Computed properties of LaScAl2O6 (P21/c)

This crystal was built from LuScAl2O6 (P21/c; itself made from LaLuO3 by substitution) by replacing Lu by La.

Method
Structure relaxed by PBEsol in a DFT program. Also run on that structure: the hybrid PBE0+D3(BJ) and r2SCAN+D3(BJ). Relaxed separately: the machine-learned potential SevenNet-0+D3(BJ).

Computing times, on virtual CPUs of a shared Intel Xeon (Granite Rapids) server
Method | k-points | One run
PBEsol | 5×4×3 | 2.1 min on 1 CPU
r2SCAN+D3(BJ) | 5×4×3 | 2.4 min on 2 CPUs
PBE0+D3(BJ) | 3×2×2 | 3.4 min on 2 CPUs
SevenNet-0+D3(BJ) | n/a | under 1 s on 1 CPU
One run is the wall time to compute the 20-atom cell from scratch, at fixed geometry with those k-points, plus any analysis of its bands, orbitals and charges, which differs between methods.

A machine-learned potential finds that this structure, once disturbed, distorts and gains at least 77 meV per atom.

Structure
Monoclinic, P21/c (No. 14), with a = 5.169 Å, b = 5.241 Å, c = 10.128 Å, β = 116.9°
O 4e (0.743, 0.376, 0.0887), 4e (0.005, 0.834, 0.1022), 4e (0.383, 0.290, 0.2207)
Al 4e (0.709, 0.469, 0.2458)
Sc 2c (0, 0, 1/2)
La 2b (1/2, 0, 0)

La has 4 O at 2.29 to 2.49 Å; Sc has 6 O at 2.02 to 2.47 Å; Al has 4 O at 1.73 to 1.84 Å.

Stability
At 0 K, PBEsol finds it unstable, with imaginary vibration at the zone centre (down to 93i cm⁻¹).

Properties
Property | Method and value
Band gap (eV) | PBEsol gives 3.48, PBE0+D3(BJ) gives 5.91, r2SCAN+D3(BJ) gives 4.19
Formation energy (eV/atom) | PBEsol gives −3.126, SevenNet-0+D3(BJ) gives −3.213
Volume per atom (Å³) | PBEsol gives 12.23, SevenNet-0+D3(BJ) gives 12.22
Bulk modulus (GPa) | SevenNet-0+D3(BJ) gives 121
Harmonic-mean electron mass (m_e) | PBEsol gives 0.570
Harmonic-mean hole mass (m_e) | PBEsol gives 1.44
Highest TO phonon at Γ (cm⁻¹) | PBEsol gives 865, SevenNet-0+D3(BJ) gives 844

In PBEsol the gap is direct; the valence edge is mainly O p.